Relaxed structures: Al5BN6

In Al5BN6, every Al atom was replaced by Sc or In. Each began in the structure of Al5BN6, and the atoms and the lattice relaxed within its symmetry.

Al5BN6 (P3m1), unstable to distortion according to a learned potential, relaxed in r2SCAN (VASP):
{"group": "P3m1", "cell": {"a": 3.032, "c": 14.616}, "sites": [["Al", "1b", "1/3", "2/3", 0.3384], ["Al", "1b", "1/3", "2/3", 0.9934], ["Al", "1c", "2/3", "1/3", 0.1659], ["Al", "1c", "2/3", "1/3", 0.5107], ["Al", "1c", "2/3", "1/3", 0.8206], ["B", "1b", "1/3", "2/3", 0.6764], ["N", "1b", "1/3", "2/3", 0.1222], ["N", "1b", "1/3", "2/3", 0.4672], ["N", "1b", "1/3", "2/3", 0.7799], ["N", "1c", "2/3", "1/3", 0.2947], ["N", "1c", "2/3", "1/3", 0.6409], ["N", "1c", "2/3", "1/3", 0.9496]]}

Al5BN6 (P3m1), unstable to distortion according to a learned potential, relaxed in PBE (VASP):
{"group": "P3m1", "cell": {"a": 3.053, "c": 14.732}, "sites": [["Al", "1b", "1/3", "2/3", 0.3385], ["Al", "1b", "1/3", "2/3", 0.9934], ["Al", "1c", "2/3", "1/3", 0.166], ["Al", "1c", "2/3", "1/3", 0.511], ["Al", "1c", "2/3", "1/3", 0.8205], ["B", "1b", "1/3", "2/3", 0.6764], ["N", "1b", "1/3", "2/3", 0.1222], ["N", "1b", "1/3", "2/3", 0.4674], ["N", "1b", "1/3", "2/3", 0.7794], ["N", "1c", "2/3", "1/3", 0.2947], ["N", "1c", "2/3", "1/3", 0.6412], ["N", "1c", "2/3", "1/3", 0.9494]]}

Sc5BN6 (P3m1), unstable to distortion according to a learned potential, relaxed in PBEsol (Quantum ESPRESSO):
{"group": "P3m1", "cell": {"a": 3.452, "c": 14.954}, "sites": [["B", "1b", "1/3", "2/3", 0.6849], ["N", "1b", "1/3", "2/3", 0.1229], ["N", "1b", "1/3", "2/3", 0.4738], ["N", "1b", "1/3", "2/3", 0.7803], ["N", "1c", "2/3", "1/3", 0.2981], ["N", "1c", "2/3", "1/3", 0.6551], ["N", "1c", "2/3", "1/3", 0.9477], ["Sc", "1b", "1/3", "2/3", 0.3345], ["Sc", "1b", "1/3", "2/3", 0.9838], ["Sc", "1c", "2/3", "1/3", 0.1589], ["Sc", "1c", "2/3", "1/3", 0.5133], ["Sc", "1c", "2/3", "1/3", 0.8068]]}

In5BN6 (P3m1), unstable to distortion according to a learned potential, relaxed in PBEsol (Quantum ESPRESSO):
{"group": "P3m1", "cell": {"a": 3.407, "c": 16.611}, "sites": [["B", "1b", "1/3", "2/3", 0.6803], ["In", "1b", "1/3", "2/3", 0.3438], ["In", "1b", "1/3", "2/3", 0.9905], ["In", "1c", "2/3", "1/3", 0.1671], ["In", "1c", "2/3", "1/3", 0.5207], ["In", "1c", "2/3", "1/3", 0.8136], ["N", "1b", "1/3", "2/3", 0.1183], ["N", "1b", "1/3", "2/3", 0.4715], ["N", "1b", "1/3", "2/3", 0.768], ["N", "1c", "2/3", "1/3", 0.2949], ["N", "1c", "2/3", "1/3", 0.6499], ["N", "1c", "2/3", "1/3", 0.9415]]}

In5BN6 (P3m1), unstable to distortion according to a learned potential, relaxed in PBE (VASP):
{"group": "P3m1", "cell": {"a": 3.465, "c": 16.781}, "sites": [["B", "1b", "1/3", "2/3", 0.6812], ["In", "1b", "1/3", "2/3", 0.3436], ["In", "1b", "1/3", "2/3", 0.9899], ["In", "1c", "2/3", "1/3", 0.1667], ["In", "1c", "2/3", "1/3", 0.5208], ["In", "1c", "2/3", "1/3", 0.8128], ["N", "1b", "1/3", "2/3", 0.1183], ["N", "1b", "1/3", "2/3", 0.4719], ["N", "1b", "1/3", "2/3", 0.768], ["N", "1c", "2/3", "1/3", 0.2951], ["N", "1c", "2/3", "1/3", 0.6503], ["N", "1c", "2/3", "1/3", 0.9412]]}
